Relaxed structures: AlBP2

In AlBP2, one P atom in 24 (next to 1 Al, 2 B and 1 P) was replaced by C, S or Ge. All runs used one cell of 48 atoms, in which the atoms and the lattice relaxed.

C substituting for P (next to 1 Al, 2 B and 1 P) in AlBP2 (C2/m), 1 in 24, relaxed in rVV10:
48
Lattice="4.9831 -5.1314 6.1563 -4.9831 -5.1314 -6.1563 6.9101 -5.1314 -6.1709" pbc="T T T"
P 2.537 -10.225 -9.218
Al 3.354 -11.968 -7.877
Al -2.561 -6.827 -7.888
Al 3.159 -8.552 -7.586
B 5.476 -11.97 -7.473
B 5.389 -8.552 -7.442
B -0.434 -6.874 -7.441
P 5.827 -13.684 -6.463
P 5.828 -10.263 -6.458
P 5.828 -6.842 -6.458
P 0.12 -8.552 -6.406
C 1.977 -8.552 -5.871
P 2.04 -5.18 -5.871
B 2.357 -10.001 -5.005
B 2.357 -7.104 -5.005
B -3.546 -5.12 -4.821
Al 4.47 -10.22 -4.482
Al 4.47 -6.884 -4.482
Al -1.423 -5.138 -4.449
P 1.62 -10.23 -3.171
P 1.62 -6.874 -3.171
P 7.52 -12.011 -3.062
P 5.301 -11.948 -3.082
P 5.359 -8.552 -3.087
P 7.58 -8.552 -3.123
P -0.607 -6.849 -3.065
P 5.301 -5.157 -3.082
P 1.553 -3.421 -3.07
P -0.684 -3.421 -3.044
Al 8.337 -10.268 -1.721
Al 2.387 -8.552 -1.717
Al 2.422 -5.147 -1.731
B 10.459 -10.266 -1.317
B 4.519 -8.552 -1.327
B 4.549 -5.099 -1.285
P 4.875 -10.261 -0.314
P 4.875 -6.843 -0.314
P 1.083 -8.552 0.314
P 7.023 -6.794 0.285
P 1.087 -5.15 0.293
P 1.087 -1.692 0.293
B 7.37 -8.552 1.319
B 1.437 -6.854 1.335
B 1.485 -3.421 1.274
Al 9.492 -8.552 1.713
Al 3.56 -6.835 1.707
Al 3.628 -3.421 1.652
P 4.376 -5.124 3.091

S substituting for P (next to 1 Al, 2 B and 1 P) in AlBP2 (C2/m), 1 in 24, relaxed in rVV10:
48
Lattice="5.0515 -5.214 6.1589 -5.0515 -5.214 -6.1589 6.9977 -5.214 -6.1674" pbc="T T T"
P 2.599 -10.414 -9.204
Al 3.393 -12.174 -7.879
Al 3.451 -8.69 -7.867
Al -2.651 -6.947 -7.879
B 5.539 -12.171 -7.495
B 5.57 -8.69 -7.487
B -0.513 -6.937 -7.513
P -0.394 -8.69 -6.557
P 5.911 -13.904 -6.478
P 5.919 -10.435 -6.481
P 5.919 -6.945 -6.481
P 2.065 -5.216 -5.859
S 2.191 -8.69 -5.835
B 2.506 -10.484 -4.802
B 2.506 -6.896 -4.802
B -3.587 -5.203 -4.822
Al 4.623 -10.443 -4.442
Al 4.623 -6.938 -4.442
Al -1.442 -5.213 -4.448
P 5.405 -12.173 -3.095
P 1.598 -10.42 -3.082
P 5.369 -8.69 -3.086
P 7.611 -8.69 -3.067
P -0.655 -6.964 -3.113
P 1.598 -6.96 -3.082
P 5.405 -5.207 -3.095
P -0.622 -3.476 -3.099
P 1.62 -3.476 -3.076
P 7.651 -12.18 -3.045
Al 8.444 -10.42 -1.72
Al 2.411 -8.69 -1.712
Al 2.401 -5.219 -1.72
B 4.538 -5.229 -1.354
B 10.591 -10.423 -1.336
B 4.546 -8.69 -1.319
P 4.918 -10.435 -0.32
P 4.918 -6.945 -0.32
P 1.089 -8.69 0.315
P 7.116 -6.95 0.299
P 1.091 -5.222 0.32
P 1.091 -1.73 0.32
B 7.497 -8.69 1.315
B 1.465 -6.963 1.337
B 1.421 -3.476 1.331
Al 9.641 -8.69 1.702
Al 3.61 -6.954 1.71
Al 3.552 -3.476 1.705
P 4.397 -5.202 3.046

Ge substituting for P (next to 1 Al, 2 B and 1 P) in AlBP2 (C2/m), 1 in 24, relaxed in rVV10:
48
Lattice="5.0124 -5.2014 6.2035 -5.0124 -5.2014 -6.2035 6.9707 -5.2014 -6.2344" pbc="T T T"
P 2.617 -10.394 -9.353
Al 3.429 -8.669 -7.981
Al 3.369 -12.125 -7.935
Al -2.614 -6.938 -7.92
B 5.512 -12.137 -7.563
B 5.561 -8.669 -7.586
B -0.483 -6.927 -7.558
P 5.88 -10.398 -6.551
P 5.88 -6.94 -6.551
P 5.882 -13.87 -6.546
P -0.152 -8.669 -6.536
Ge 2.134 -8.669 -5.895
P 2.071 -5.186 -5.888
B -3.562 -5.209 -4.898
B 2.436 -10.505 -4.834
B 2.436 -6.833 -4.834
Al 4.555 -10.429 -4.5
Al 4.555 -6.909 -4.5
Al -1.422 -5.201 -4.5
P 5.39 -12.14 -3.116
P 7.629 -12.145 -3.149
P 1.588 -10.429 -3.093
P 5.336 -8.669 -3.123
P 7.573 -8.669 -3.11
P -0.645 -6.942 -3.109
P 1.588 -6.909 -3.093
P 5.39 -5.197 -3.116
P -0.601 -3.468 -3.117
P 1.634 -3.468 -3.13
Al 8.381 -10.415 -1.732
Al 2.395 -8.669 -1.744
Al 2.398 -5.199 -1.716
B 10.525 -10.402 -1.36
B 4.529 -5.21 -1.355
B 4.529 -8.669 -1.34
P 4.907 -10.404 -0.33
P 4.907 -6.934 -0.33
P 1.085 -8.669 0.293
P 7.083 -6.951 0.315
P 1.08 -5.186 0.313
P 1.08 -1.749 0.313
B 7.446 -8.669 1.291
B 1.45 -6.927 1.305
B 1.42 -3.468 1.352
Al 9.584 -8.669 1.699
Al 3.591 -6.935 1.704
Al 3.567 -3.468 1.688
P 4.367 -5.194 3.094
